Crystal record: CsRbAgInI6 (F-43m)

This crystal was built from Cs2AgInBr6 (Fm-3m) by replacing 50% of the Cs by Rb in an ordered pattern, then replacing Br by I.

PBEsol: plane-wave DFT (Quantum ESPRESSO), gave the structure
PET-MAD-S 1.6: machine-learned potential, relaxed for itself

Computing times, on virtual CPUs of a shared server
Method | k-points | One run
PBEsol (Quantum ESPRESSO) | 4×4×4 | 4 min on 4 CPUs
r2SCAN (VASP) | 4×4×4 | not given
HSE06 (VASP) | 2×2×2 | not given
PET-MAD-S 1.6 | n/a | under 1 s on 1 CPU
One run is the wall time to compute the 10-atom cell from scratch, at fixed geometry with those k-points, plus any analysis of its bands, orbitals and charges, which differs between methods.

A machine-learned potential finds that this structure, once disturbed, distorts and gains at least 17 meV per atom. The formation energy's elemental references include the I2 molecule.

Property | Method and value
Formation energy (eV/atom) | PBEsol gives −1.033, PET-MAD-S 1.6 gives −1.167
Volume per atom (Å³) | PBEsol gives 39.96, PET-MAD-S 1.6 gives 41.28
Bulk modulus (GPa) | PET-MAD-S 1.6 gives 23
Highest TO phonon at Γ (cm⁻¹) | PET-MAD-S 1.6 gives 130

It has no band gap in PBEsol.

At 0 K, local-orbital PBEsol in the program SIESTA finds it unstable, with imaginary vibration at the zone centre (down to 33i cm⁻¹).

The crystal is cubic (F-43m). Its primitive cell in fractional coordinates:
a, b, c = 8.267, 8.267, 8.267 Å; α, β, γ = 60°, 60°, 60°
I 0.25 0.75 0.75
I 0.25 0.75 0.25
I 0.75 0.25 0.25
I 0.25 0.25 0.75
I 0.75 0.75 0.25
I 0.75 0.25 0.75
Ag 0.5 0.5 0.5
In 0 0 0
Rb 0.25 0.25 0.25
Cs 0.75 0.75 0.75

In has 6 I at 2.92 Å; Ag has 6 I at 2.92 Å.